Tetragonal YV4Si2 from first principles

The starting structure is that of DyFe4Si2 (P42/mnm), with Fe replaced by V, and Dy replaced by Y.

VASP relaxed the atoms and the lattice in PBE, with PBE PAW potentials (Si, V_pv, Y_sv), a 520 eV cutoff, Gaussian smearing of 0.1 eV and 3×3×8 k-points along the computed cell's own vectors. The spins are collinear and spin–orbit coupling is left out, so no moment has an orbital part. An atom's moment is the part within a sphere round it, so the atoms' moments needn't add up to the cell's.

Computing times, on virtual CPUs of a shared Intel Xeon server
Method | k-points | Work | Runs | Total CPU time
PBE (VASP) | 3×3×8 | 1 cell of 14 atoms, relaxed | 6 | 4.8 h
A total includes any relaxation, mostly from another method's geometry, and further runs for band edges, spin states, other properties or references, whose cells and meshes can differ.

The atoms moved far, or the cell changed much in shape, as it relaxed. So its bonds may not be those of the starting structure. The PBE formation energy is against the pure elements, each relaxed by the same method, and has no fitted corrections. In a test on known compounds, such values lay typically 0.05 eV per atom from measured enthalpies, and over 0.18 in one case of ten. It doesn't show whether the crystal is stable against other compounds.

The crystal is tetragonal, P42/mnm (No. 136), with a = 8.159 Å, c = 3.352 Å. These and the sites are of the conventional cell, and the computed one has 14 atoms.

Element | Site | Position | Spin moment in PBE (μB)
Si | 4f | 0.2895, 0.2895, 0 | 0.00
V | 8i | 0.1581, 0.5714, 0 | 0.00
Y | 2a | 0, 0, 0 | 0.00

Property | Method and value
Net spin moment of the 14-atom cell | PBE gives 0.00 μB
Formation energy | PBE gives −0.398 eV/atom
Volume | PBE gives 15.94 Å³ per atom

In PBE the state given has no atom with a moment of 0.1 μB or more, and no gap or one of under 0.1 eV. Its spins started with sizes of 2.5 μB on V. The crystal was first relaxed from a start with parallel spins, and two other patterns of signs were then tried at that geometry. Both ended with much the same moments as the first. An order that wasn't tried may lie lower. The relaxation kept the symmetry of the atoms and their starting spins. Any distortions of under 0.02 Å were then averaged out.